Orthorhombic CrCoB2 from first principles

CrCoB2 was modelled from FeCoB2 (Amm2; itself made from FeB by substitution) by replacing Fe by Cr.

The geometry is from PBE (VASP, 520 eV cutoff) under symmetry constraints. Values from the machine-learned potential PET-OMat-S follow a separate relaxation.

Computing times, on virtual CPUs of a shared server
Method | k-points | One run
PBE (VASP) | 12×13×13 | 2.6 min on 1 CPU
PET-OMat-S | n/a | under 1 s on 1 CPU
One run is the wall time to compute the 4-atom cell from scratch, at fixed geometry with those k-points, plus any analysis of its bands, orbitals and charges, which differs between methods.

The density of states is a broadened average over interpolated bands, and can be 20% or more from the value at the Fermi level itself. The properties listed below are for a state with no moment on Co or Cr. The Fermi velocity is from interpolated bands, which at times puts it 10 to 20% too low.

data_CrCoB2
_symmetry_space_group_name_H-M 'Amm2'
_symmetry_Int_Tables_number 38
_cell_length_a 2.931
_cell_length_b 2.942
_cell_length_c 7.547
_cell_angle_alpha 90
_cell_angle_beta 90
_cell_angle_gamma 90
loop_
_atom_site_label
_atom_site_fract_x
_atom_site_fract_y
_atom_site_fract_z
B1 0.5 0 0.4289
B2 0 0 0.5677
Cr1 0.5 0 0.1424
Co1 0 0 0.861

At 0 K, PET-OMat-S finds no imaginary vibration in a supercell of 64 atoms.

Formation energy (eV/atom): PBE gives −0.377, PET-OMat-S gives −0.369
Volume per atom (Å³): PBE gives 8.14, PET-OMat-S gives 8.16
Bulk modulus (GPa): PET-OMat-S gives 282
Density of states at E_F (states/eV per atom): PBE gives 0.82
Mean Fermi velocity (10⁵ m/s): PBE gives 2.1

It has no band gap in PBE, and the states at the Fermi level are mainly Cr d and Co d.